Hexagonal Mg4TeO3 from first principles

This crystal was modelled from MgTe (P63mc) by replacing 75% of the Te by O in an ordered pattern.

We optimised the atoms and lattice with plane-wave r2SCAN in VASP, keeping the symmetry. We then ran the hybrid HSE06 (VASP) on the result. For comparison we relaxed it with PBEsol (VASP) and the machine-learned potential PET-MAD-S 1.6.

Computing times, on virtual CPUs of a shared Intel Xeon server
Method | k-points | One run
r2SCAN (VASP) | 4×3×3 | 2.9 min on 1 CPU
PBEsol (VASP) | 4×3×3 | 65 s on 1 CPU
mBJ (VASP) | 4×3×3 | 2.9 min on 1 CPU
HSE06 (VASP) | 2×2×2 | 3.1 min on 1 CPU
DD-RSH-CAM (VASP) | 2×2×2 | 4.3 min on 1 CPU
PET-MAD-S 1.6 | n/a | under 1 s on 1 CPU
One run is the wall time to compute the 16-atom cell from scratch, at fixed geometry with those k-points, plus any analysis of its bands, orbitals and charges, which differs between methods. One run of DD-RSH-CAM (VASP) leaves out the run for its permittivity.

Spin-orbit coupling is left out of the properties listed below, though the crystal holds Te.

The crystal is hexagonal, P63mc (No. 186), with a = 7.253 Å, c = 5.610 Å. Its sites are Mg 6c (0.2729, 0.1364, 0.029), 2b (2/3, 1/3, 0.387); O 6c (0.3012, 0.1506, 0.380); Te 2b (1/3, 2/3, 0.369).

Property | Method and value
Band gap (eV) | r2SCAN gives 3.03, HSE06 gives 3.49, PBEsol gives 2.20
Volume per atom (Å³) | r2SCAN gives 15.97, PBEsol gives 15.94, PET-MAD-S 1.6 gives 15.98
Mean static permittivity | PBEsol gives 12.3
Harmonic-mean electron mass (m_e) | r2SCAN gives 0.276, PBEsol gives 0.240
Harmonic-mean hole mass (m_e) | r2SCAN gives 1.03, PBEsol gives 1.00
Mean electronic permittivity | PBEsol gives 4.25

In r2SCAN the gap is nearly direct in this ordered cell; the valence edge is mainly Te p and O p; the conduction edge is mainly Mg s, O s and Te s.

At 0 K, r2SCAN finds it unstable, with imaginary vibration at the zone centre (down to 37i cm⁻¹).